Computed properties of Ta3NbW8 (Cm)

Ta3NbW8 was modelled from TaW2 (Cmcm) by replacing 25% of the Ta by Nb in an ordered pattern.

Method
The geometry is from r2SCAN (500 eV cutoff) under symmetry constraints. Values from the machine-learned potential PET-OMAD-S follow a separate relaxation.

Computing times, on virtual CPUs of a shared AMD EPYC server
Method | k-points | One run
r2SCAN | 7×7×5 | 3.9 min on 1 CPU
PET-OMAD-S | n/a | under 1 s on 1 CPU
One run is the wall time to compute the 12-atom cell from scratch, at fixed geometry with those k-points, plus any analysis of its bands, orbitals and charges, which differs between methods.

The density of states is a broadened average over interpolated bands, and can be 20% or more from the value at the Fermi level itself.

Structure
Monoclinic, Cm (No. 8), with a = 6.409 Å, b = 9.057 Å, c = 7.006 Å, β = 103.2°
Nb 2a (0.917, 0, 0.166)
Ta 2a (0.416, 0, 0.166), 4b (0.333, 0.249, 0.834)
W 2a (0.081, 0, 0.827), 2a (0.582, 0, 0.827), 4b (0.168, 1/4, 0.173), 2a (0.752, 0, 0.506), 2a (0.251, 0, 0.506), 4b (0.499, 0.250, 0.494)

Properties
Formation energy (eV/atom): r2SCAN gives −0.097, PET-OMAD-S gives −0.072
Volume per atom (Å³): r2SCAN gives 16.49, PET-OMAD-S gives 16.27
Bulk modulus (GPa): r2SCAN gives 276, PET-OMAD-S gives 250
Density of states within 0.4 eV of E_F (states/eV per atom): r2SCAN gives 0.46
Shear modulus (GPa): r2SCAN gives 126, PET-OMAD-S gives 93
Debye temperature from elasticity (K): r2SCAN gives 349, PET-OMAD-S gives 300

It has no band gap in r2SCAN, and the states at the Fermi level are mainly W d and Ta d.

Stability
At 0 K, PBEsol in a DFT program finds no imaginary vibration at the zone centre.